Relaxed structures: AuO2

Biaxial strain was applied to AuO2 in the (001) plane. Positive strain is tensile. The atoms and the rest of the lattice relaxed, so that the only stress is the imposed one.

AuO2 (Fmmm), unstable to distortion according to a learned potential, relaxed in r2SCAN+rVV10 (VASP):
{"group": "Fmmm", "cell": {"a": 3.03, "b": 6.518, "c": 9.495}, "sites": [["Au", "4b", 0, 0, 0.5], ["O", "8i", 0, 0, 0.1307]]}

AuO2 (Fmmm), unstable to distortion according to a learned potential, relaxed in rev-vdW-DF2 (VASP):
{"group": "Fmmm", "cell": {"a": 3.047, "b": 6.735, "c": 9.67}, "sites": [["Au", "4b", 0, 0, 0.5], ["O", "8i", 0, 0, 0.1292]]}

AuO2 (Fmmm), unstable to distortion according to a learned potential, relaxed in LDA (SIESTA):
{"group": "Fmmm", "cell": {"a": 3.052, "b": 6.149, "c": 8.973}, "sites": [["Au", "4b", 0, 0, 0.5], ["O", "8i", 0, 0, 0.1375]]}

AuO2 (Fmmm), -3% biaxial strain in the (001) plane, relaxed in r2SCAN+rVV10 (VASP):
{"group": "Fmmm", "cell": {"a": 2.939, "b": 6.323, "c": 9.788}, "sites": [["Au", "4b", 0, 0, 0.5], ["O", "8i", 0, 0, 0.1304]]}

AuO2 (Fmmm), -3% biaxial strain in the (001) plane, relaxed in rev-vdW-DF2 (VASP):
{"group": "Fmmm", "cell": {"a": 2.956, "b": 6.531, "c": 9.94}, "sites": [["Au", "4b", 0, 0, 0.5], ["O", "8i", 0, 0, 0.1293]]}

AuO2 (Fmmm), -3% biaxial strain in the (001) plane, relaxed in LDA (SIESTA):
{"group": "Fmmm", "cell": {"a": 2.961, "b": 5.967, "c": 9.235}, "sites": [["Au", "4b", 0, 0, 0.5], ["O", "8i", 0, 0, 0.1377]]}

AuO2 (Fmmm), -1.5% biaxial strain in the (001) plane, relaxed in r2SCAN+rVV10 (VASP):
{"group": "Fmmm", "cell": {"a": 2.985, "b": 6.421, "c": 9.639}, "sites": [["Au", "4b", 0, 0, 0.5], ["O", "8i", 0, 0, 0.1305]]}

AuO2 (Fmmm), -1.5% biaxial strain in the (001) plane, relaxed in rev-vdW-DF2 (VASP):
{"group": "Fmmm", "cell": {"a": 3.002, "b": 6.632, "c": 9.803}, "sites": [["Au", "4b", 0, 0, 0.5], ["O", "8i", 0, 0, 0.1292]]}

AuO2 (Fmmm), -1.5% biaxial strain in the (001) plane, relaxed in LDA (SIESTA):
{"group": "Fmmm", "cell": {"a": 3.007, "b": 6.06, "c": 9.114}, "sites": [["Au", "4b", 0, 0, 0.5], ["O", "8i", 0, 0, 0.1374]]}

AuO2 (Fmmm), +1.5% biaxial strain in the (001) plane, relaxed in r2SCAN+rVV10 (VASP):
{"group": "Fmmm", "cell": {"a": 3.076, "b": 6.617, "c": 9.354}, "sites": [["Au", "4b", 0, 0, 0.5], ["O", "8i", 0, 0, 0.131]]}

AuO2 (Fmmm), +1.5% biaxial strain in the (001) plane, relaxed in rev-vdW-DF2 (VASP):
{"group": "Fmmm", "cell": {"a": 3.093, "b": 6.834, "c": 9.538}, "sites": [["Au", "4b", 0, 0, 0.5], ["O", "8i", 0, 0, 0.1294]]}

AuO2 (Fmmm), +1.5% biaxial strain in the (001) plane, relaxed in LDA (SIESTA):
{"group": "Fmmm", "cell": {"a": 3.098, "b": 6.244, "c": 8.843}, "sites": [["Au", "4b", 0, 0, 0.5], ["O", "8i", 0, 0, 0.1376]]}

AuO2 (Fmmm), +3% biaxial strain in the (001) plane, relaxed in r2SCAN+rVV10 (VASP):
{"group": "Fmmm", "cell": {"a": 3.121, "b": 6.714, "c": 9.195}, "sites": [["Au", "4b", 0, 0, 0.5], ["O", "8i", 0, 0, 0.1316]]}

AuO2 (Fmmm), +3% biaxial strain in the (001) plane, relaxed in rev-vdW-DF2 (VASP):
{"group": "Fmmm", "cell": {"a": 3.139, "b": 6.935, "c": 9.402}, "sites": [["Au", "4b", 0, 0, 0.5], ["O", "8i", 0, 0, 0.1297]]}

AuO2 (Fmmm), +3% biaxial strain in the (001) plane, relaxed in LDA (SIESTA):
{"group": "Fmmm", "cell": {"a": 3.144, "b": 6.337, "c": 8.723}, "sites": [["Au", "4b", 0, 0, 0.5], ["O", "8i", 0, 0, 0.1376]]}

AuO2 (Fmmm), +3% biaxial strain in the (001) plane, other dimensions held, relaxed in r2SCAN+rVV10 (VASP):
{"group": "Fmmm", "cell": {"a": 3.121, "b": 6.714, "c": 9.491}, "sites": [["Au", "4b", 0, 0, 0.5], ["O", "8i", 0, 0, 0.1278]]}

AuO2 (Fmmm), +3% biaxial strain in the (001) plane, other dimensions held, relaxed in rev-vdW-DF2 (VASP):
{"group": "Fmmm", "cell": {"a": 3.139, "b": 6.935, "c": 9.674}, "sites": [["Au", "4b", 0, 0, 0.5], ["O", "8i", 0, 0, 0.1263]]}

AuO2 (Fmmm), +3% biaxial strain in the (001) plane, other dimensions held, relaxed in LDA (SIESTA):
{"group": "Fmmm", "cell": {"a": 3.144, "b": 6.337, "c": 8.968}, "sites": [["Au", "4b", 0, 0, 0.5], ["O", "8i", 0, 0, 0.1344]]}
